Crystal record: Pb6S3Se2Te (P3m1)

Pb6S3Se2Te was derived from Cd6S3Se2Te (P3m1; itself made from CdSe by substitution) by replacing Cd by Pb.

How was it computed?
r2SCAN: meta-GGA DFT (our DFT code), gave the structure
HSE06: hybrid DFT (VASP), relaxed for itself
PBEsol: plane-wave DFT (our DFT code), relaxed for itself

Computing times, on virtual CPUs of a shared AMD EPYC server
Method | k-points | One run
r2SCAN (our DFT code) | 7×7×1 | 62 s on 1 CPU
PBEsol (our DFT code) | 7×7×1 | 34 s on 1 CPU
r2SCAN+rVV10 (our DFT code) | 7×7×1 | 30 s on 1 CPU
TASK (GPAW) | 7×7×1 | not given
HISS (our DFT code) | 3×3×1 | 97 s on 1 CPU
HSE06 (VASP) | 3×3×1 | not given
HSE06 (our DFT code) | 3×3×1 | 82 s on 1 CPU
One run is the wall time to compute the 12-atom cell from scratch, at fixed geometry with those k-points, plus any analysis of its bands, orbitals and charges, which differs between methods. Semilocal runs correct the energies, forces and stresses of HISS (our DFT code), HSE06 (VASP) and HSE06 (our DFT code) for a coarse k-mesh, and a single run's time leaves them out.

The cell's proportions changed by 40% as it relaxed. Spin-orbit coupling is left out of the properties listed below, though the crystal holds Pb and Te. The formation energy's elemental references include the S8 molecule. The HSE06 k-mesh is coarse, which can put its gap about 0.1 eV off.

Where are the atoms?
The crystal is trigonal (P3m1). Its primitive cell in extended XYZ format, in Å:
12
Lattice="5.1805 0 0 -2.5903 4.4864 0 0 0 18.3576" pbc="T T T"
S 2.59 1.495 2.739
S 2.59 1.495 8.744
S 0 0 18.099
Se 0 0 5.7
Se 2.59 1.495 15.068
Pb 0 0 2.606
Pb 2.59 1.495 5.61
Pb 0 0 8.671
Pb 2.59 1.495 11.599
Pb 0 0 15.132
Pb 2.59 1.495 18.022
Te 0 0 11.954

What does the calculation predict?
Band gap (eV): r2SCAN gives 1.16, HSE06 gives 1.47, PBEsol gives 0.75
Formation energy (eV/atom): r2SCAN gives −0.521, HSE06 gives −0.432, PBEsol gives −0.385
Volume per atom (Å³): r2SCAN gives 35.56, HSE06 gives 36.07, PBEsol gives 34.30
Harmonic-mean electron mass (m_e): HSE06 gives 0.302, PBEsol gives 0.285

In r2SCAN the gap is direct; the valence edge is mainly Te p and Pb s; the conduction edge is mainly Pb p. TASK in the program GPAW disagrees on the harmonic-mean electron mass, giving 0.409 m_e.

What is known of its stability?
The polar vibrations of monochalcogenides of Ge, Sn or Pb are sensitive to the pseudopotential, the basis and, with a narrow gap or none, the k-mesh. Under one functional, two programs can differ on them by tens of cm⁻¹, and even on whether the cell is stable, so a difference between methods needn't come from the functional. At 0 K, r2SCAN finds no imaginary vibration at the zone centre, though PBEsol finds almost no stiffness against one strain.